Relaxed structures: RuSi

In RuSi, a fraction x of the Si atoms was replaced by Hf. Every composition used one cell of 8 atoms with 4 of these sites, and the atoms and the lattice relaxed.

RuSi (Pm-3m), relaxed in MS0 (VASP):
{"group": "Pm-3m", "cell": {"a": 2.908}, "sites": [["Ru", "1a", 0, 0, 0], ["Si", "1b", 0.5, 0.5, 0.5]]}

Ru4HfSi3 (Im-3m), relaxed in PBEsol (VASP):
{"group": "Im-3m", "cell": {"a": 5.97}, "sites": [["Hf", "2a", 0, 0, 0], ["Ru", "8c", 0.25, 0.25, 0.25], ["Si", "6b", 0, 0, 0.5]]}

Ru2HfSi (P4/mmm), relaxed in r2SCAN (VASP):
{"group": "P4/mmm", "cell": {"a": 4.277, "c": 3.17}, "sites": [["Hf", "1b", 0, 0, 0.5], ["Ru", "2f", 0, 0.5, 0], ["Si", "1d", 0.5, 0.5, 0.5]]}

Ru2HfSi (P4/mmm), relaxed in PBEsol (VASP):
{"group": "P4/mmm", "cell": {"a": 4.257, "c": 3.157}, "sites": [["Hf", "1b", 0, 0, 0.5], ["Ru", "2f", 0, 0.5, 0], ["Si", "1d", 0.5, 0.5, 0.5]]}

Ru2HfSi (P4/mmm), relaxed in LDA (GPAW):
{"group": "P4/mmm", "cell": {"a": 4.229, "c": 3.145}, "sites": [["Hf", "1b", 0, 0, 0.5], ["Ru", "2f", 0, 0.5, 0], ["Si", "1d", 0.5, 0.5, 0.5]]}

Ru2HfSi (P4/mmm), relaxed in MS0 (VASP):
{"group": "P4/mmm", "cell": {"a": 4.273, "c": 3.148}, "sites": [["Hf", "1b", 0, 0, 0.5], ["Ru", "2f", 0, 0.5, 0], ["Si", "1d", 0.5, 0.5, 0.5]]}

Ru4Hf3Si (Im-3m), relaxed in PBEsol (VASP):
{"group": "Im-3m", "cell": {"a": 6.263}, "sites": [["Hf", "6b", 0, 0, 0.5], ["Ru", "8c", 0.25, 0.25, 0.25], ["Si", "2a", 0, 0, 0]]}

RuHf (Pm-3m), relaxed in r2SCAN (VASP):
{"group": "Pm-3m", "cell": {"a": 3.226}, "sites": [["Hf", "1b", 0.5, 0.5, 0.5], ["Ru", "1a", 0, 0, 0]]}

RuHf (Pm-3m), relaxed in MS0 (VASP):
{"group": "Pm-3m", "cell": {"a": 3.213}, "sites": [["Hf", "1b", 0.5, 0.5, 0.5], ["Ru", "1a", 0, 0, 0]]}
